Crystal record: Sc3FeRu2Si3 (Amm2)

Sc3FeRu2Si3 was built from ScRuSi (P-62m) by replacing 33.3% of the Ru by Fe in an ordered pattern.

Method
We optimised the atoms and lattice with plane-wave PBEsol in VASP, keeping the symmetry. We then ran r2SCAN+SOC (VASP) on the result. For comparison we relaxed it with the machine-learned potential PET-OMat-S.

Computing times, on virtual CPUs of a shared Intel Xeon server
Method | k-points | One run
PBEsol (VASP) | 5×5×9 | not given
r2SCAN+SOC (VASP) | 5×5×9 | not given
r2SCAN (VASP) | 5×5×9 | not given
PET-OMat-S | n/a | under 1 s on 1 CPU
PBEsol+DMFT (w2dynamics) | 10×6×6 | 9.9 min on 8 CPUs
One run is the wall time to compute the 9-atom cell from scratch, at fixed geometry with those k-points, plus any analysis of its bands, orbitals and charges, which differs between methods. DMFT's k-points and times are for primitive cells, which can have fewer atoms, and one run covers its bands and all the iterations of its loop.

Optical values are for the mean permittivity over polarisations, from direct transitions, broadened by 0.1 eV or more, and lack excitons, local fields and phonons. They have a k-mesh of their own (8×8×12), which can leave them a few per cent off. Free electrons have Gaussian fillings of 0.2 eV here, and an assumed damping of 0.1 eV. In tests on known metals, the reflectance of orange or red light was typically 5 points off, but up to 30 in coloured ones such as copper and gold. The spins were started parallel, and another order may lie lower.

Structure
The crystal is orthorhombic (Amm2). Its primitive cell in JSON:
{"lattice_angstrom": [[6.7084, 0.0, 0.0], [-3.3542, 5.8964, 0.0], [0.0, 0.0, 3.3576]], "species": ["Si", "Si", "Si", "Sc", "Sc", "Sc", "Fe", "Ru", "Ru"], "fractional": [[0.9861, 0.0, 0.0], [0.3406, 0.6719, 0.5], [0.6687, 0.3281, 0.5], [0.4037, 0.0, 0.0], [0.6004, 0.5964, 0.0], [0.004, 0.4036, 0.0], [0.7472, 0.0, 0.5], [0.2498, 0.2502, 0.5], [0.9996, 0.7498, 0.5]]}

Properties
Formation energy (eV/atom): PBEsol gives −0.864, PET-OMat-S gives −0.793
Spin moment per atom (μB): PBEsol gives 0.04, r2SCAN+SOC gives 0.05
Volume per atom (Å³): PBEsol gives 14.76, PET-OMat-S gives 15.29
Reflectance at 589 nm (%): PBEsol gives 49.5

It has no band gap in PBEsol, and the states at the Fermi level are mainly Fe d, Sc d and Ru d. OFR2 in the program VASP has no result, as it failed a test of convergence. Dynamical mean-field theory (PBEsol+DMFT in w2dynamics; U = 6.6 eV and J = 0.82 eV on Fe d; U = 4.7 eV and J = 0.62 eV on Ru d) describes the paramagnet at 600 K. Such results depend on U and J. The paramagnet is a Fermi liquid. It has a mass enhancement of 1.4 and no large unscreened d moment.

Stability
At 0 K, PET-OMat-S finds no imaginary vibration in a supercell of 18 atoms.